Trigonal MgHg2O3 from first principles

MgHg2O3 was modelled from MgZn2O3 (P3m1; itself made from ZnO by substitution) by replacing Zn by Hg.

Method
Structure relaxed by r2SCAN in the program VASP. Relaxed separately: PBEsol (VASP), the machine-learned potential PET-OMAD-S and MS-B86bl (VASP).

Computing times, on virtual CPUs of a shared Intel Xeon server
Method | k-points | One run
r2SCAN (VASP) | 9×9×3 | not given
PBEsol (VASP) | 9×9×3 | not given
MS-B86bl (VASP) | 9×9×3 | not given
mBJ (VASP) | 9×9×3 | not given
r2SCAN0 (VASP) | 5×5×2 | not given
HSE06 (Quantum ESPRESSO) | 5×5×2 | 22 min on 16 CPUs
PET-OMAD-S | n/a | under 1 s on 1 CPU
One run is the wall time to compute the 6-atom cell from scratch, at fixed geometry with those k-points, plus any analysis of its bands, orbitals and charges, which differs between methods.

A machine-learned potential finds that this structure, once disturbed, distorts and gains at least 6 meV per atom. MS-B86bl is a meta-GGA “made simple”, meant for molecules on metals.

Structure
The crystal is trigonal (P3m1). Its primitive cell in extended XYZ format, in Å:
6
Lattice="3.421 0 0 -1.7105 2.9626 0 0 0 9.1269" pbc="T T T"
O 1.71 0.988 8.567
O 0 1.975 5.225
O 0 0 1.915
Mg 0 0 9.122
Hg 1.71 0.988 6.353
Hg 0 1.975 3.044

Mg has 4 O at 1.92 to 2.05 Å; Hg has 4 O at 2.18 to 2.28 Å.

Properties
Method | Formation energy (eV/atom) | Volume per atom (Å³) | Highest TO phonon at Γ (cm⁻¹)
r2SCAN | −1.074 | 15.42 | n/a
PBEsol | −1.012 | 15.33 | 576
PET-OMAD-S | n/a | 15.18 | 579
MS-B86bl | −0.822 | 15.92 | n/a

It has no band gap in r2SCAN. r2SCAN0 typically makes a semiconductor's gap 0.7 eV too wide. The hybrid r2SCAN0 in the program VASP disagrees on the band gap, giving 0.96 eV.

Stability
At 0 K, PBEsol finds a vibration that is very soft or unstable.